Monoclinic FeAlNP from first principles

This crystal was modelled from GaAlNP (Cm; itself made from GaN by substitution) by replacing Ga by Fe.

PBEsol: plane-wave DFT (VASP), gave the structure
PET-OMat-S: machine-learned potential, relaxed for itself
LAK: meta-GGA DFT (VASP), at the PBEsol geometry

Computing times, on virtual CPUs of a shared Intel Xeon server
Method | k-points | One run
PBEsol (VASP) | 9×9×4 | 5.6 min on 6 CPUs
LAK (VASP) | 9×9×4 | 10 min on 6 CPUs
PET-OMat-S | n/a | 1 s on 1 CPU
One run is the wall time to compute the 12-atom cell from scratch, at fixed geometry with those k-points, plus any analysis of its bands, orbitals and charges, which differs between methods.

The formation energy's elemental references include orthorhombic P. The spins were started parallel, and another order may lie lower.

{"space_group": "Cm (No. 8)", "abc_angstrom": [11.738, 3.158, 8.665], "angles": [90, 109.84, 90], "sites": [["N", "2a", 0.2425, 0, 0.4175], ["N", "2a", 0.9559, 0, 0.3579], ["N", "2a", 0.926, 0, 0.7057], ["Al", "2a", 0.7767, 0, 0.5394], ["Al", "2a", 0.0275, 0, 0.5817], ["Al", "2a", 0.0818, 0, 0.2759], ["P", "2a", 0.6724, 0, 0.734], ["P", "2a", 0.5992, 0, 0.0857], ["P", "2a", 0.3761, 0, 0.9835], ["Fe", "2a", 0.3414, 0, 0.2488], ["Fe", "2a", 0.4958, 0, 0.8203], ["Fe", "2a", 0.7547, 0, 0.9996]]}

Property | Method and value
Formation energy (eV/atom) | PBEsol gives −0.381, PET-OMat-S gives −0.343
Spin moment per atom (μB) | PBEsol gives 0.52, LAK gives 0.70
Volume per atom (Å³) | PBEsol gives 12.59, PET-OMat-S gives 13.27
Bulk modulus (GPa) | PET-OMat-S gives 86

It has no band gap in PBEsol, and the states at the Fermi level are mainly Fe d.

At 0 K, PET-OMat-S finds no imaginary vibration in a supercell of 24 atoms.